Relaxed structures: MgPd7Sb2As2

In MgPd7Sb2As2, one As atom in 8 was replaced by P or Pb. All runs used one cell of 48 atoms, in which the atoms and the lattice relaxed.

MgPd7Sb2As2 (C2/m), relaxed in HSE06:
{"group": "C2/m", "cell": {"a": 5.494, "b": 5.495, "c": 15.315, "beta": 100.28}, "sites": [["As", "4i", 0.1151, 0.5, 0.2322], ["Mg", "2a", 0, 0, 0], ["Pd", "2b", 0, 0.5, 0], ["Pd", "4i", 0.1974, 0.5, 0.396], ["Pd", "8j", 0.1824, 0.2501, 0.8633], ["Sb", "4i", 0.2125, 0, 0.4271]]}

MgPd7Sb2As2 (C2/m), relaxed in HSE03:
{"group": "C2/m", "cell": {"a": 5.502, "b": 5.503, "c": 15.323, "beta": 100.3}, "sites": [["As", "4i", 0.1151, 0.5, 0.2321], ["Mg", "2a", 0, 0, 0], ["Pd", "2b", 0, 0.5, 0], ["Pd", "4i", 0.1974, 0.5, 0.3959], ["Pd", "8j", 0.1825, 0.2501, 0.8635], ["Sb", "4i", 0.2124, 0, 0.427]]}

P substituting for As in MgPd7Sb2As2 (C2/m), 1 in 8, relaxed in r2SCAN:
48
Lattice="-7.7917 -0.0006 -0.0013 -0.0006 -7.7917 0.0013 -1.9451 1.9452 14.983" pbc="T T T"
Pd -7.792 -5.845 2.026
Pd -3.895 -5.845 2.023
Pd -5.842 -3.898 2.023
Pd -1.947 -3.897 2.023
Pd -7.792 -1.951 2.026
Pd -3.894 -1.95 2.023
Pd -5.841 0 2.026
Pd -1.947 -0.001 2.026
As -5.842 -5.843 3.483
As -1.949 -5.843 3.481
As -5.842 -1.95 3.482
As -1.949 -1.95 3.483
Pd -5.833 -5.838 5.955
Pd -1.956 -5.837 5.955
Pd -5.833 -1.959 5.953
Pd -1.955 -1.959 5.955
Sb -7.788 -3.9 6.357
Sb -7.788 -0.004 6.362
Sb -3.892 -0.004 6.357
Sb -3.892 -3.9 6.495
Sb -5.839 -5.839 8.635
Sb -1.953 -5.839 8.635
Sb -5.84 -1.953 8.632
Sb -1.953 -1.953 8.635
Pd -7.791 -3.897 9.028
Pd -7.79 -0.002 9.032
Pd -3.895 -0.002 9.028
Pd -3.895 -3.897 9.225
As -7.791 -3.899 11.484
As -7.791 -0.002 11.491
As -3.893 -0.001 11.484
P -3.894 -3.898 11.601
Pd -7.792 -5.84 12.94
Pd -3.895 -5.825 12.903
Pd -5.822 -3.897 12.901
Pd -1.967 -3.897 12.903
Pd -7.792 -1.956 12.938
Pd -3.895 -1.97 12.901
Pd -5.837 0 12.938
Pd -1.952 -0.001 12.94
Mg -5.84 -5.846 14.968
Mg -1.947 -5.845 14.971
Pd -7.79 -3.9 14.964
Pd -3.893 -3.899 14.968
Mg -5.84 -1.952 14.966
Mg -1.947 -1.952 14.968
Pd -7.79 -0.002 14.972
Pd -3.892 -0.003 14.964

P substituting for As in MgPd7Sb2As2 (C2/m), 1 in 8, relaxed in PBEsol:
48
Lattice="-7.7253 -0.0001 -0.0035 -0.0001 -7.7253 0.0036 -1.9244 1.9244 14.9149" pbc="T T T"
Pd -7.726 -5.794 2.017
Pd -3.862 -5.795 2.014
Pd -5.793 -3.863 2.013
Pd -1.931 -3.863 2.014
Pd -7.726 -1.933 2.015
Pd -3.862 -1.932 2.013
Pd -5.792 0 2.015
Pd -1.931 0 2.017
As -5.793 -5.792 3.479
As -1.934 -5.792 3.479
As -5.794 -1.932 3.477
As -1.933 -1.932 3.479
Pd -5.78 -5.788 5.923
Pd -1.94 -5.786 5.923
Pd -5.783 -1.943 5.919
Pd -1.937 -1.945 5.923
Sb -7.72 -3.868 6.324
Sb -7.722 -0.003 6.329
Sb -3.858 -0.005 6.324
Sb -3.86 -3.866 6.47
Sb -5.784 -5.793 8.598
Sb -1.934 -5.791 8.6
Sb -5.786 -1.94 8.594
Sb -1.933 -1.942 8.598
Pd -7.72 -3.868 8.989
Pd -7.721 -0.005 8.993
Pd -3.857 -0.006 8.989
Pd -3.859 -3.867 9.196
As -7.719 -3.871 11.418
As -7.719 -0.007 11.424
As -3.854 -0.006 11.418
P -3.855 -3.87 11.543
Pd -3.857 -5.782 12.848
Pd -5.77 -3.869 12.845
Pd -1.943 -3.869 12.848
Pd -3.857 -1.956 12.845
Pd -7.72 -5.796 12.881
Pd -7.72 -1.943 12.877
Pd -5.782 -0.005 12.877
Pd -1.93 -0.006 12.881
Mg -5.786 -5.799 14.9
Mg -1.926 -5.799 14.905
Pd -7.719 -3.87 14.897
Pd -3.855 -3.87 14.901
Mg -5.786 -1.94 14.897
Mg -1.926 -1.94 14.9
Pd -7.718 -0.007 14.902
Pd -3.856 -0.007 14.897

P substituting for As in MgPd7Sb2As2 (C2/m), 1 in 8, relaxed in HSE06:
48
Lattice="-7.7697 -0.0013 0.0007 -0.0013 -7.7697 -0.0007 -1.9434 1.9434 15.0062" pbc="T T T"
Pd -7.77 -5.83 2.047
Pd -3.884 -5.83 2.043
Pd -5.826 -3.888 2.045
Pd -1.941 -3.887 2.043
Pd -7.769 -1.947 2.049
Pd -3.883 -1.945 2.045
Pd -5.824 -0.002 2.049
Pd -1.941 -0.001 2.047
As -5.826 -5.829 3.485
As -1.943 -5.828 3.481
As -5.825 -1.946 3.487
As -1.942 -1.945 3.485
Pd -5.815 -5.821 5.955
Pd -1.953 -5.818 5.953
Pd -5.817 -1.954 5.955
Pd -1.95 -1.956 5.955
Sb -7.765 -3.891 6.388
Sb -7.766 -0.004 6.402
Sb -3.88 -0.005 6.388
Sb -3.882 -3.889 6.538
Sb -5.827 -5.818 8.623
Sb -1.953 -5.817 8.623
Sb -5.828 -1.943 8.621
Sb -1.952 -1.944 8.623
Pd -7.772 -3.884 9.047
Pd -3.887 0.001 9.047
Pd -7.772 0.001 9.057
Pd -3.888 -3.883 9.25
As -7.775 -3.884 11.502
As -7.774 0.003 11.513
As -3.887 0.004 11.502
P -3.888 -3.883 11.628
Pd -7.774 -5.819 12.942
Pd -3.889 -5.805 12.905
Pd -5.811 -3.882 12.903
Pd -1.966 -3.882 12.905
Pd -3.889 -1.96 12.903
Pd -7.775 -1.947 12.94
Pd -5.824 0.004 12.94
Pd -1.952 0.003 12.942
Mg -5.829 -5.828 14.99
Mg -1.946 -5.825 14.993
Pd -7.771 -3.887 14.987
Pd -3.887 -3.884 14.988
Mg -5.83 -1.941 14.989
Mg -1.943 -1.942 14.99
Pd -7.773 0.002 14.996
Pd -3.884 0 14.987

P substituting for As in MgPd7Sb2As2 (C2/m), 1 in 8, relaxed in HSE03:
48
Lattice="-7.7802 -0.0009 0.0009 -0.0009 -7.7802 -0.0009 -1.9464 1.9464 15.0112" pbc="T T T"
Pd -7.78 -5.838 2.045
Pd -3.889 -5.838 2.041
Pd -5.833 -3.893 2.042
Pd -1.944 -3.892 2.041
Pd -7.78 -1.949 2.047
Pd -3.888 -1.948 2.042
Pd -5.832 -0.001 2.047
Pd -1.943 -0.001 2.045
As -5.833 -5.837 3.485
As -1.945 -5.836 3.481
As -5.833 -1.949 3.486
As -1.945 -1.948 3.485
Pd -5.823 -5.828 5.956
Pd -1.955 -5.826 5.954
Pd -5.825 -1.957 5.956
Pd -1.953 -1.958 5.956
Sb -7.776 -3.895 6.388
Sb -7.777 -0.004 6.401
Sb -3.886 -0.005 6.388
Sb -3.887 -3.894 6.538
Sb -5.835 -5.826 8.628
Sb -1.956 -5.825 8.628
Sb -5.836 -1.945 8.626
Sb -1.955 -1.946 8.628
Pd -7.783 -3.888 9.052
Pd -7.783 0.002 9.061
Pd -3.893 0.002 9.052
Pd -3.893 -3.888 9.255
As -7.786 -3.888 11.507
As -7.785 0.004 11.518
As -3.893 0.004 11.507
P -3.894 -3.887 11.632
Pd -7.785 -5.826 12.949
Pd -3.895 -5.812 12.911
Pd -5.819 -3.887 12.91
Pd -1.969 -3.887 12.911
Pd -3.894 -1.962 12.91
Pd -7.785 -1.949 12.947
Pd -5.832 0.004 12.947
Pd -1.955 0.004 12.949
Mg -5.836 -5.835 14.995
Mg -1.949 -5.832 14.997
Pd -7.782 -3.891 14.992
Pd -3.893 -3.888 14.993
Mg -5.838 -1.944 14.994
Mg -1.947 -1.945 14.995
Pd -7.784 0.003 15.001
Pd -3.89 0 14.992

Pb substituting for As in MgPd7Sb2As2 (C2/m), 1 in 8, relaxed in r2SCAN:
48
Lattice="-7.7925 0.0004 0.0005 0.0004 -7.7925 -0.0004 -1.9493 1.9489 15.2131" pbc="T T T"
Pd -1.949 -5.843 0.041
Mg -7.784 -3.89 0.038
Mg -3.903 -3.889 0.04
Pd -5.844 -1.949 0.027
Mg -7.785 -0.007 0.035
Mg -3.903 -0.008 0.038
Pd -5.841 -5.844 0.053
Pd -1.948 -1.951 0.053
Pd -7.79 -5.848 2.072
Pd -3.894 -5.848 2.081
Pd -5.843 -3.897 2.081
Pd -1.944 -3.898 2.081
Pd -7.789 -1.95 2.076
Pd -3.895 -1.949 2.081
Pd -5.842 -0.003 2.075
Pd -1.945 -0.002 2.072
As -1.942 -5.851 3.53
As -5.847 -5.848 3.536
As -5.843 -1.949 3.539
As -1.944 -1.945 3.536
Pd -5.85 -5.853 6.003
Pd -1.94 -5.851 6.002
Pd -5.853 -1.938 6.008
Pd -1.94 -1.943 6.003
Sb -3.898 -3.895 6.158
Sb -7.79 -3.899 6.512
Sb -7.792 0 6.509
Sb -3.892 -0.002 6.512
Sb -5.86 -5.853 8.684
Sb -1.942 -5.849 8.679
Sb -5.865 -1.927 8.688
Sb -1.94 -1.932 8.684
Pd -3.904 -3.888 8.775
Pd -7.793 -3.894 9.211
Pd -7.799 0.006 9.202
Pd -3.897 0.002 9.211
Pb -3.896 -3.897 11.41
As -7.794 -3.893 11.727
As -7.793 0.001 11.704
As -3.899 0.002 11.727
Pd -7.793 -5.85 13.18
Pd -7.794 -1.939 13.183
Pd -5.854 0.002 13.183
Pd -1.942 0.001 13.18
Pd -3.9 -5.862 13.261
Pd -5.864 -3.894 13.261
Pd -1.931 -3.893 13.261
Pd -3.898 -1.929 13.26

Pb substituting for As in MgPd7Sb2As2 (C2/m), 1 in 8, relaxed in PBEsol:
48
Lattice="-7.7227 0.0004 -0.0021 0.0004 -7.7227 0.0019 -1.9267 1.9271 15.1443" pbc="T T T"
Pd -5.789 -5.792 0.048
Pd -1.931 -5.791 0.043
Mg -7.716 -3.856 0.039
Mg -3.866 -3.856 0.041
Pd -5.791 -1.931 0.027
Pd -1.93 -1.933 0.048
Mg -7.716 -0.006 0.034
Mg -3.866 -0.007 0.039
Pd -7.721 -5.795 2.064
Pd -3.86 -5.795 2.074
Pd -5.791 -3.862 2.073
Pd -1.927 -3.862 2.074
Pd -7.72 -1.932 2.065
Pd -3.86 -1.931 2.073
Pd -5.791 -0.002 2.065
Pd -1.928 -0.002 2.064
As -5.795 -5.795 3.534
As -1.926 -5.796 3.53
As -5.792 -1.93 3.535
As -1.927 -1.927 3.535
Pd -5.795 -5.804 5.975
Pd -1.924 -5.799 5.975
Pd -5.805 -1.918 5.977
Pd -1.918 -1.927 5.975
Sb -3.865 -3.857 6.101
Sb -7.717 -3.867 6.487
Sb -7.724 0.002 6.481
Sb -3.855 -0.005 6.487
Sb -1.923 -5.8 8.647
Sb -5.802 -5.808 8.651
Pd -3.867 -3.855 8.712
Sb -5.811 -1.911 8.652
Sb -1.914 -1.92 8.651
Pd -7.719 -3.866 9.183
Pd -7.727 0.005 9.171
Pd -3.857 -0.004 9.183
Pb -3.853 -3.868 11.332
As -7.717 -0.005 11.64
As -7.717 -3.864 11.661
As -3.858 -0.004 11.661
Pd -7.717 -5.802 13.124
Pd -7.718 -1.927 13.126
Pd -5.794 -0.004 13.126
Pd -1.92 -0.004 13.124
Pd -3.859 -5.81 13.194
Pd -5.801 -3.865 13.193
Pd -1.911 -3.863 13.194
Pd -3.857 -1.921 13.193

Pb substituting for As in MgPd7Sb2As2 (C2/m), 1 in 8, relaxed in HSE06:
48
Lattice="-7.7746 -0.0002 0.0038 -0.0002 -7.7747 -0.0036 -1.951 1.9506 15.2286" pbc="T T T"
Pd -1.944 -5.831 0.046
Mg -7.768 -3.883 0.036
Mg -3.892 -3.883 0.034
Pd -5.829 -1.945 0.031
Mg -7.768 -0.007 0.036
Mg -3.892 -0.006 0.036
Pd -5.829 -5.831 0.054
Pd -1.943 -1.946 0.054
Pd -7.771 -5.835 2.096
Pd -3.885 -5.836 2.099
Pd -5.828 -3.89 2.1
Pd -1.939 -3.89 2.099
Pd -7.77 -1.947 2.099
Pd -3.885 -1.946 2.099
Pd -5.827 -0.005 2.099
Pd -1.94 -0.004 2.096
As -5.829 -5.835 3.536
As -1.938 -5.836 3.527
As -5.826 -1.949 3.542
As -1.94 -1.946 3.536
Pd -5.84 -5.838 5.999
Pd -1.936 -5.839 5.997
Pd -5.841 -1.934 6.009
Pd -1.937 -1.935 5.999
Sb -3.889 -3.886 6.165
Sb -7.775 0 6.538
Sb -7.774 -3.89 6.556
Sb -3.885 -0.001 6.556
Sb -5.855 -5.834 8.668
Sb -1.943 -5.832 8.66
Sb -5.859 -1.916 8.675
Sb -1.942 -1.921 8.668
Pd -3.901 -3.874 8.778
Pd -7.782 -3.88 9.24
Pd -7.786 0.01 9.218
Pd -3.895 0.007 9.24
Pb -3.897 -3.879 11.412
As -7.784 -3.876 11.75
As -7.783 0.008 11.72
As -3.899 0.009 11.749
Pd -7.783 -5.832 13.176
Pd -7.784 -1.926 13.181
Pd -5.849 0.009 13.181
Pd -1.943 0.007 13.176
Pd -3.898 -5.842 13.254
Pd -5.859 -3.88 13.256
Pd -1.934 -3.877 13.254
Pd -3.896 -1.917 13.256

Pb substituting for As in MgPd7Sb2As2 (C2/m), 1 in 8, relaxed in HSE03:
48
Lattice="-7.7849 0.0001 0.0038 0.0001 -7.7851 -0.0036 -1.9537 1.9533 15.2343" pbc="T T T"
Pd -1.947 -5.838 0.045
Mg -7.778 -3.888 0.036
Mg -3.897 -3.888 0.034
Pd -5.837 -1.947 0.031
Mg -7.778 -0.006 0.036
Mg -3.897 -0.006 0.036
Pd -5.836 -5.839 0.054
Pd -1.946 -1.949 0.054
Pd -7.781 -5.843 2.094
Pd -3.89 -5.843 2.097
Pd -5.836 -3.895 2.098
Pd -1.941 -3.895 2.097
Pd -7.78 -1.95 2.098
Pd -3.89 -1.949 2.098
Pd -5.835 -0.004 2.098
Pd -1.942 -0.004 2.094
As -5.837 -5.843 3.536
As -1.941 -5.844 3.528
As -5.833 -1.951 3.542
As -1.942 -1.948 3.536
Pd -5.847 -5.846 6.001
Pd -1.939 -5.847 5.999
Pd -5.849 -1.936 6.01
Pd -1.939 -1.938 6.001
Sb -3.894 -3.891 6.164
Sb -7.785 0 6.54
Sb -7.784 -3.895 6.555
Sb -3.89 -0.001 6.555
Sb -5.862 -5.842 8.674
Sb -1.946 -5.839 8.666
Sb -5.866 -1.919 8.681
Sb -1.944 -1.923 8.674
Pd -3.906 -3.879 8.78
Pd -7.792 -3.886 9.244
Pd -7.796 0.011 9.224
Pd -3.899 0.007 9.244
Pb -3.902 -3.884 11.417
As -7.793 0.008 11.727
As -7.794 -3.881 11.755
As -3.904 0.009 11.755
Pd -7.793 -5.839 13.183
Pd -7.794 -1.928 13.188
Pd -5.857 0.009 13.188
Pd -1.946 0.008 13.183
Pd -3.903 -5.85 13.261
Pd -5.866 -3.884 13.263
Pd -1.936 -3.882 13.26
Pd -3.901 -1.919 13.263
